YMgAl4 (F-43m)

This crystal was built from CaMgAl4 (F-43m) by replacing Ca by Y.

PBEsol: plane-wave DFT (VASP), gave the structure
HSE06: hybrid DFT (VASP), relaxed for itself
MACE-MPA-0: machine-learned potential, relaxed for itself
r2SCAN: meta-GGA DFT (VASP), relaxed for itself

Computing times, on virtual CPUs of a shared Intel Xeon server
Method | k-points | One run
PBEsol (VASP) | 8×8×8 | 49 s on 1 CPU
r2SCAN (VASP) | 8×8×8 | 1.9 min on 1 CPU
OFR2 (VASP) | 8×8×8 | 59 s on 1 CPU
HSE12s (VASP) | 6×6×6 | 2.7 min on 12 CPUs
HSE06 (VASP) | 6×6×6 | 3 min on 8 CPUs
MACE-MPA-0 | n/a | under 1 s on 1 CPU
One run is the wall time to compute the 6-atom cell from scratch, at fixed geometry with those k-points, plus any analysis of its bands, orbitals and charges, which differs between methods. HSE12s (VASP) takes its exact exchange from every second k-point along each axis. HSE06 (VASP) takes its exact exchange from every second k-point along each axis.

PBEsol: This metal's shear constants change too much with the k-mesh or smearing to give. HSE06 tends to make a metal's bands too wide and its moments too large, so a GGA is often nearer to measurement. The density of states is a broadened average over interpolated bands, and can be 20% or more from the value at the Fermi level itself.

The crystal is cubic (F-43m). Its primitive cell in extended XYZ format, in Å:
6
Lattice="0 3.8689 3.8689 3.8689 0 3.8689 3.8689 3.8689 0" pbc="T T T"
Mg 5.803 5.803 5.803
Al 4.836 2.902 4.836
Al 4.836 4.836 2.902
Al 2.902 2.902 2.902
Al 2.902 4.836 4.836
Y 0 0 0

Property | PBEsol | HSE06 | MACE-MPA-0 | r2SCAN
Formation energy (eV/atom) | −0.252 | −0.282 | −0.252 | −0.274
Volume per atom (Å³) | 19.30 | 19.54 | 19.55 | 19.40
Bulk modulus (GPa) | 74 | n/a | 72 | 77
Density of states at E_F (states/eV per atom) | 0.71 | 0.46 | n/a | 0.63
Highest phonon at Γ (cm⁻¹) | 407 | n/a | 352 | 407

It has no band gap in PBEsol, and the states at the Fermi level are mainly Y d and Al p. It has none in HSE12s or HSE06 either.

At 0 K, MACE-MPA-0 finds no imaginary vibration in a supercell of 48 atoms.